Orthorhombic Fe8Co5Pd3 from first principles

The starting structure is that of CoFe (Pm-3m), with 3/8 of the Co replaced by Pd in one ordered arrangement.

We optimised the atoms and lattice with plane-wave PBE in VASP, keeping the symmetry. For comparison we relaxed it with the machine-learned potential PET-OMat-S.

Computing times, on virtual CPUs of a shared server
Method | k-points | One run
PBE (VASP) | 7×7×4 | 3.9 min on 16 CPUs
PET-OMat-S | n/a | under 1 s on 1 CPU
One run is the wall time to compute the 16-atom cell from scratch, at fixed geometry with those k-points, plus any analysis of its bands, orbitals and charges, which differs between methods.

A machine-learned potential finds that this structure, once disturbed, distorts and gains at least 7 meV per atom. The density of states is a broadened average over interpolated bands, and can be 20% or more from the value at the Fermi level itself. The spins were started parallel, and another order may lie lower.

Property | PBE | PET-OMat-S
Formation energy (eV/atom) | 0.013 | 0.017
Spin moment per atom (μB) | 2.01 | n/a
Volume per atom (Å³) | 12.47 | 12.48
Density of states within 0.4 eV of E_F (states/eV per atom) | 0.83 | n/a

It has no band gap in PBE, and the states at the Fermi level are mainly Fe d and Co d.

At 0 K, PET-OMat-S finds a vibration that is very soft or unstable.

The crystal is orthorhombic (Cmm2). Its primitive cell in extended XYZ format, in Å:
16
Lattice="1.9993 -4.6165 0 -5.0309 -0.0003 0 0 0 -8.59" pbc="T T T"
Fe -2.267 -3.453 -0.05
Fe -2.515 0 -1.825
Fe -2.268 -3.454 -4.66
Fe -0.764 -1.163 -4.66
Fe -2.515 0 -6.432
Fe 1 -2.308 -6.432
Fe -0.764 -1.164 -0.05
Fe 1 -2.308 -1.825
Co -1.516 -2.308 -6.627
Co 0 0 -6.633
Co 0.257 -3.473 -8.456
Co -3.289 -1.144 -8.456
Co 0 0 -2.109
Pd -1.516 -2.308 -2.379
Pd 0.296 -3.498 -4.063
Pd -3.328 -1.119 -4.063